Relaxed structures from a DFT study of C on Ce's site in CeO2 (Fm-3m)

They can include metastable forms and reference structures, such as a clean host or a free molecule. Learned potentials proposed many of the starting structures, and made any amorphous part.

A periodic cell (CCe19O40, charge -1, net moment 1 μB), relaxed in HSE06:
60
Lattice="-2.7188 5.4377 8.1565 8.1565 5.4377 2.7188 -8.1565 5.4377 -2.7188" pbc="T T T"
O -6.672 6.976 -1.195
C -0.805 0.741 0.012
Ce -2.894 2.888 -0.024
Ce -5.53 5.478 -0.031
Ce -2.712 8.148 0.004
O -4.148 4.116 1.301
O -1.349 6.694 1.317
O 1.372 6.78 1.305
O -1.434 3.959 1.362
O 1.299 4.143 1.398
O 3.984 4.113 1.374
O -6.812 6.828 1.432
O -4.083 6.831 1.445
O -4.171 9.56 1.366
O -1.56 9.33 1.52
O 1.471 9.395 1.503
Ce -2.711 5.448 2.722
Ce 2.72 5.465 2.708
Ce 0.026 8.19 2.653
Ce 0.076 2.788 2.781
Ce -5.439 8.137 2.771
Ce -2.767 10.774 2.752
O 6.95 6.61 3.825
O -9.377 9.382 3.933
O -1.358 12.254 3.931
O -1.379 4.133 4.048
O -1.362 6.825 4.004
O 1.333 4.08 4.102
O 1.407 6.813 4.059
O 4.163 6.845 4.094
O -6.729 9.503 4.091
O -4.027 9.494 4.056
O -1.356 9.537 4.147
O 1.322 9.549 4.135
O -4.081 12.205 4.083
O -4.081 6.773 4.249
Ce 2.701 8.131 5.433
Ce -2.59 8.164 5.414
Ce -5.42 10.892 5.436
Ce -0.006 10.896 5.44
Ce -2.719 13.611 5.44
Ce -0.034 5.438 5.481
O -1.213 6.948 6.644
O 4.064 9.507 6.691
O -1.386 12.209 6.739
O 1.403 6.768 6.814
O -4.099 9.374 6.773
O 1.36 9.477 6.818
O -6.803 9.585 6.776
O -1.362 9.553 6.833
O -4.055 12.126 6.798
O 1.341 12.191 6.804
O -6.754 12.252 6.806
O -3.922 6.579 7.061
Ce 2.66 10.746 8.111
Ce -2.733 10.844 8.146
Ce -0.063 13.635 8.125
Ce -0.038 8.117 8.183
O 3.876 9.309 9.319
O 1.435 12.28 9.526

A periodic cell (CCe19O40, charge +4), relaxed in DD-RSH-CAM:
60
Lattice="-2.7188 5.4377 8.1565 8.1565 5.4377 2.7188 -8.1565 5.4377 -2.7188" pbc="T T T"
O -4.27 4.019 -1.307
O -6.46 7.166 -1.123
Ce -2.849 2.865 0.001
Ce -5.484 5.545 0.011
Ce -2.816 7.971 0.005
O -1.326 3.855 1.336
O 1.441 4.306 1.313
O -4.117 6.802 1.315
O -1.282 9.446 1.265
O -4.026 9.489 1.35
O 0.817 10.013 1.33
C -0.388 10.4 1.284
O -4.046 4.101 1.383
O -6.829 6.743 1.437
O -1.382 6.66 1.354
O 1.394 6.989 1.365
O -0.82 11.565 1.457
Ce 0.158 2.775 2.727
Ce 2.814 5.389 2.714
Ce -5.437 8.144 2.697
Ce -2.682 5.365 2.757
Ce 0.033 8 2.8
Ce -2.847 10.801 2.787
O 1.473 4.039 4.031
O -4.054 6.757 4.012
O -1.334 6.759 4.014
O 1.368 9.433 3.976
O -4.166 9.492 4.049
O -1.394 9.456 4.042
O -4.077 12.153 4.046
O -1.404 12.199 3.99
O -1.258 4.046 4.078
O 1.388 6.726 4.096
O 4.208 6.802 4.061
O -7.028 9.513 4.081
Ce -2.67 13.454 5.25
Ce -0.01 5.537 5.446
Ce -2.624 8.142 5.425
Ce 2.707 8.152 5.422
Ce -0.023 10.848 5.375
Ce -5.479 10.868 5.411
O -2.367 4.658 6.304
O -1.099 7.087 6.586
O -3.863 6.421 6.686
O 1.336 9.533 6.699
O -1.296 12.389 6.736
O 1.456 6.793 6.809
O -4.184 9.433 6.775
O 4.049 9.43 6.835
O -1.441 9.666 6.761
O -6.689 12.13 6.796
O 1.402 12.211 6.812
O -4.044 12.357 6.771
Ce 2.7 10.866 8.001
Ce 0.024 8.175 8.12
Ce -2.704 10.892 8.127
Ce 0.131 13.433 8.15
O 1.595 9.455 9.48
O 1.441 12.217 9.464
O 4.675 10.538 9.731

A periodic cell (CCe19O40, charge +3, net moment 1 μB), relaxed in DD-RSH-CAM:
60
Lattice="-2.7188 5.4377 8.1565 8.1565 5.4377 2.7188 -8.1565 5.4377 -2.7188" pbc="T T T"
O -7.81 5.751 -2.453
O -3.956 4.112 -1.318
O -4.276 6.82 -1.321
Ce -2.645 2.765 -0.01
Ce 0.015 5.471 0.016
Ce -2.869 8.02 0.047
C -0.654 10.248 0.017
Ce -5.373 5.255 0.107
O -6.837 6.752 1.051
O -1.125 9.779 1.058
O 1.426 3.832 1.339
O -1.34 4.244 1.32
O 1.348 6.625 1.412
O -4.079 6.76 1.357
O -3.974 9.503 1.369
O -4.066 4.08 1.466
O -1.384 6.965 1.503
O 1.586 9.262 1.596
Ce -0.091 2.8 2.737
Ce 2.796 5.484 2.725
Ce -5.412 8.206 2.689
Ce -2.744 11.04 2.745
Ce -2.673 5.495 2.79
Ce 0.132 8.088 2.825
O -9.267 9.308 3.903
O -1.346 9.585 3.881
O -1.312 4.104 3.997
O 4.061 6.798 4.049
O -4.044 6.88 3.977
O 1.404 4.1 4.114
O 1.422 6.79 4.088
O -6.685 9.569 4.121
O -4.071 9.584 4.064
O -4.09 12.27 4.069
O 1.38 9.484 4.217
O -1.374 12.287 4.198
O 6.661 7.052 4.279
O -1.312 6.805 4.368
Ce -2.796 8.324 5.326
Ce 0.115 5.327 5.412
Ce -0.001 10.877 5.384
Ce 2.762 8.173 5.494
Ce -5.454 10.897 5.457
Ce -2.604 13.603 5.469
O -4.22 7.144 6.593
O -1.264 9.35 6.687
O 1.404 12.289 6.677
O 1.243 6.865 6.8
O 1.433 9.624 6.834
O -3.996 9.759 6.756
O -4.138 12.477 6.841
O -1.352 12.118 6.857
O 4.148 9.584 6.99
O -1.834 6.296 7.387
Ce 0.224 8.389 8.137
Ce 2.76 11.094 8.09
Ce 0.013 13.603 8.176
O 1.546 9.547 9.505
O 1.324 12.242 9.477
O 4.448 9.95 9.754

A periodic cell (CCe19O40, charge +2), relaxed in DD-RSH-CAM:
60
Lattice="-2.7188 5.4377 8.1565 8.1565 5.4377 2.7188 -8.1565 5.4377 -2.7188" pbc="T T T"
O -3.945 4.098 -1.3
O -4.289 6.806 -1.308
C -0.538 10.384 -0.177
Ce -2.67 2.764 0.03
Ce 0.009 5.469 0.033
Ce -5.384 5.267 0.111
Ce -2.865 8.043 0.051
O -1.049 9.904 0.865
O -6.838 6.752 1.044
O 3.991 6.765 1.336
O 1.405 3.815 1.353
O -1.348 4.264 1.358
O 1.327 6.611 1.442
O -4.083 6.784 1.38
O -3.957 9.511 1.404
O -4.072 4.089 1.456
O -1.392 7.002 1.49
O 1.604 9.251 1.629
Ce -5.401 8.219 2.739
Ce -2.706 11.018 2.748
Ce -0.094 2.803 2.786
Ce -2.685 5.499 2.79
Ce 2.766 5.469 2.76
Ce 0.132 8.094 2.836
O -1.32 9.592 3.85
O -9.248 9.232 3.909
O -1.34 4.121 4.034
O -4.046 6.826 4.017
O 1.405 6.79 4.108
O 4.049 6.798 4.057
O -4.068 9.527 4.115
O -4.061 12.226 4.072
O 1.394 4.091 4.166
O -6.695 9.573 4.16
O -1.363 12.284 4.239
O -1.318 6.817 4.311
O 6.643 7.083 4.339
O 1.381 9.491 4.25
Ce -2.795 8.214 5.43
Ce -0.009 10.869 5.407
Ce 0.031 5.351 5.509
Ce 2.758 8.162 5.51
Ce -5.432 10.873 5.469
Ce -2.628 13.606 5.477
O -4.321 7.152 6.603
O -1.269 9.37 6.679
O 1.403 12.278 6.687
O 1.301 6.863 6.818
O -3.989 9.732 6.801
O -4.148 12.468 6.841
O 4.096 9.527 6.934
O 1.394 9.597 6.869
O -1.367 12.098 6.892
O -1.663 6.464 7.079
Ce 0.168 8.32 8.133
Ce 2.733 11.044 8.115
O -2.304 5.841 8.176
Ce 0.009 13.585 8.204
O 1.528 9.515 9.529
O 4.509 10.009 9.564

A periodic cell (CCe19O40, charge +1, net moment 1 μB), relaxed in DD-RSH-CAM:
60
Lattice="-2.7188 5.4377 8.1565 8.1565 5.4377 2.7188 -8.1565 5.4377 -2.7188" pbc="T T T"
O -4.197 4.028 -1.291
O -4.003 6.705 -1.329
O -6.634 7.025 -1.18
Ce -2.875 2.886 0.022
Ce -5.455 5.561 0.029
Ce -2.739 8.122 0.073
O -1.35 3.777 1.337
O -1.378 6.526 1.336
O 1.357 6.934 1.324
O -4.156 9.616 1.329
O -4.078 4.186 1.437
O 1.368 4.246 1.392
O -4.089 6.904 1.381
O 1.335 9.585 1.356
O -6.786 6.741 1.453
O -1.613 9.115 1.683
C 6.813 5.884 2.327
Ce 0.132 2.796 2.747
Ce 2.74 5.484 2.699
Ce -0.038 8.092 2.739
Ce -2.759 10.739 2.736
Ce -2.725 5.429 2.777
Ce -5.431 8.178 2.754
O 6.726 6.249 3.526
O -9.358 9.281 3.902
O -1.346 12.269 3.869
O -1.365 4.151 4.022
O -1.377 6.84 4.041
O -4.007 9.43 4.038
O 1.383 9.442 3.994
O 1.347 4.009 4.105
O -4.104 6.714 4.114
O 1.392 6.729 4.096
O 4.116 6.915 4.101
O -6.721 9.579 4.126
O -4.049 12.114 4.078
O -1.336 9.547 4.211
Ce -2.587 13.512 5.33
Ce 2.72 8.12 5.437
Ce 0.014 10.841 5.395
Ce -5.423 10.926 5.434
Ce -0.021 5.434 5.496
Ce -2.583 8.158 5.461
O -1.197 6.885 6.644
O 1.345 9.579 6.708
O -1.351 12.098 6.695
O 1.426 6.859 6.832
O -4.139 9.646 6.792
O 1.346 12.279 6.814
O -4.029 12.537 6.799
O -4.052 6.831 6.876
O -1.395 9.46 6.87
O 4.053 9.427 6.973
Ce 2.591 10.861 8.033
Ce -2.707 10.87 8.142
Ce -0.026 13.602 8.069
Ce -0.023 8.115 8.16
O 1.418 9.438 9.443
O 1.384 12.177 9.513
O 4.004 10.147 10.04

A periodic cell (CCe19O40), relaxed in DD-RSH-CAM:
60
Lattice="-2.7188 5.4377 8.1565 8.1565 5.4377 2.7188 -8.1565 5.4377 -2.7188" pbc="T T T"
O -4.071 4.056 -1.336
O -4.037 6.702 -1.343
O -6.657 7.006 -1.193
Ce -2.847 2.876 0.023
Ce -5.52 5.449 -0.033
Ce -2.76 8.092 0.094
O -1.338 3.765 1.326
O -1.407 6.503 1.297
O 1.33 6.846 1.296
O -4.169 9.61 1.333
O -4.08 4.159 1.412
O 1.384 4.208 1.389
O -6.795 6.74 1.442
O 4.09 6.758 1.386
O -4.091 6.893 1.405
O 1.474 9.442 1.487
O -1.625 9.099 1.69
C 6.823 5.87 2.325
Ce 0.142 2.783 2.745
Ce 2.742 5.472 2.698
Ce 0.063 8.16 2.692
Ce -2.763 10.729 2.735
Ce -2.719 5.453 2.765
Ce -5.446 8.162 2.756
O 6.736 6.235 3.524
O -9.365 9.297 3.882
O -1.347 12.283 3.864
O -1.365 4.164 4.007
O -1.363 6.855 4.023
O -4.013 9.425 4.034
O 1.344 4.013 4.104
O -4.097 6.717 4.121
O 1.424 6.746 4.073
O 4.14 6.905 4.116
O 1.354 9.458 4.108
O -6.731 9.602 4.118
O -4.042 12.118 4.078
O -1.341 9.58 4.209
Ce -2.579 13.517 5.329
Ce -2.556 8.162 5.436
Ce -5.419 10.92 5.439
Ce 0.018 10.859 5.425
Ce -0.024 5.439 5.477
Ce 2.733 8.12 5.456
O -1.189 6.886 6.637
O -1.375 12.111 6.696
O 1.436 6.866 6.823
O -4.088 9.637 6.777
O 1.349 9.586 6.76
O 1.352 12.283 6.829
O -4.051 12.543 6.788
O -4.039 6.82 6.876
O -1.365 9.463 6.864
O 4.048 9.429 6.968
Ce 2.579 10.874 8.042
Ce -2.696 10.86 8.133
Ce -0.016 8.111 8.178
Ce -0.081 13.679 8.16
O 1.416 9.447 9.467
O 4.009 10.135 10.039

A periodic cell (CCe19O40, charge -1, net moment 1 μB), relaxed in DD-RSH-CAM:
60
Lattice="-2.7188 5.4377 8.1565 8.1565 5.4377 2.7188 -8.1565 5.4377 -2.7188" pbc="T T T"
O -6.665 6.984 -1.194
C -0.824 0.758 0.009
Ce -2.913 2.901 -0.026
Ce -5.537 5.47 -0.036
Ce -2.706 8.141 0.003
O -4.144 4.116 1.293
O -1.348 6.695 1.312
O 1.362 6.79 1.297
O -4.174 9.555 1.349
O -1.427 3.965 1.37
O 3.989 4.101 1.372
O 1.306 4.152 1.397
O -6.807 6.812 1.43
O -4.075 6.829 1.453
O -1.565 9.317 1.535
O 1.478 9.395 1.511
Ce -2.703 5.448 2.728
Ce 2.721 5.457 2.7
Ce 0.026 8.188 2.651
Ce 0.094 2.79 2.788
Ce -5.446 8.135 2.764
Ce -2.778 10.759 2.754
O 6.932 6.621 3.814
O -9.369 9.381 3.938
O -1.353 12.24 3.922
O -1.362 6.808 3.998
O -4.027 9.504 4.039
O -1.383 4.124 4.059
O 1.319 4.07 4.098
O 1.41 6.807 4.057
O 4.159 6.84 4.103
O -6.728 9.514 4.088
O 1.315 9.542 4.138
O -4.079 12.216 4.094
O -1.356 9.529 4.164
O -4.087 6.788 4.257
Ce 2.707 8.129 5.433
Ce -2.569 8.171 5.409
Ce -5.419 10.902 5.431
Ce -0.001 10.9 5.446
Ce -2.723 13.615 5.445
Ce -0.045 5.435 5.488
O -1.205 6.955 6.638
O 4.069 9.517 6.69
O -1.396 12.214 6.736
O 1.405 6.776 6.812
O -4.088 9.371 6.772
O 1.375 9.491 6.824
O -6.793 9.579 6.769
O -1.351 9.555 6.846
O -4.06 12.122 6.803
O -6.756 12.239 6.806
O 1.332 12.207 6.806
O -3.936 6.591 7.065
Ce 2.656 10.738 8.105
Ce -2.726 10.851 8.144
Ce -0.07 13.644 8.122
Ce -0.038 8.114 8.188
O 3.876 9.295 9.31
O 1.427 12.264 9.529

A periodic cell (CCe19O40, charge -2), relaxed in DD-RSH-CAM:
60
Lattice="-2.7188 5.4377 8.1565 8.1565 5.4377 2.7188 -8.1565 5.4377 -2.7188" pbc="T T T"
O -4.008 6.844 -1.335
O -6.65 6.977 -1.196
Ce -2.879 2.927 -0.03
Ce -5.505 5.49 -0.037
Ce -2.669 8.242 -0.002
O -4.117 4.159 1.272
O -1.339 6.671 1.3
O 1.357 6.788 1.308
O -4.153 9.572 1.347
O -1.412 3.969 1.361
O 1.326 4.147 1.403
O 4.003 4.124 1.372
O -6.791 6.793 1.426
O 4.084 6.882 1.36
O -4.063 6.865 1.458
O 1.515 9.395 1.524
O -1.541 9.21 1.662
Ce 0.099 2.767 2.743
Ce -2.695 5.473 2.719
Ce 2.739 5.477 2.709
C 6.534 5.936 2.706
Ce 0.051 8.164 2.693
Ce -2.737 10.777 2.703
Ce -5.427 8.146 2.768
O 6.831 6.582 3.781
O -9.359 9.386 3.935
O -1.329 12.238 3.896
O -1.363 4.118 4.046
O -1.356 6.803 4.004
O -4.021 9.52 4.033
O 1.341 4.05 4.09
O 1.394 6.785 4.069
O 4.1 6.887 4.109
O -6.721 9.529 4.083
O -4.041 12.232 4.081
O -1.34 9.534 4.227
O 1.345 9.524 4.155
O -4.066 6.8 4.269
Ce 2.724 8.154 5.445
Ce -5.386 10.923 5.428
Ce -2.681 13.596 5.404
Ce -0.028 5.422 5.479
Ce -2.578 8.159 5.454
Ce 0.025 10.886 5.46
O -1.174 6.951 6.629
O 4.083 9.544 6.645
O -1.355 12.209 6.731
O 1.439 6.794 6.821
O -4.081 9.386 6.764
O 1.379 9.509 6.84
O -6.765 9.619 6.758
O -4.021 12.094 6.794
O 1.371 12.22 6.812
O -1.34 9.545 6.877
O -4.032 6.578 7.066
Ce -2.717 10.861 8.149
Ce -0.053 13.655 8.131
Ce -0.016 8.123 8.187
Ce 2.695 10.778 8.167
O 3.894 9.191 9.196
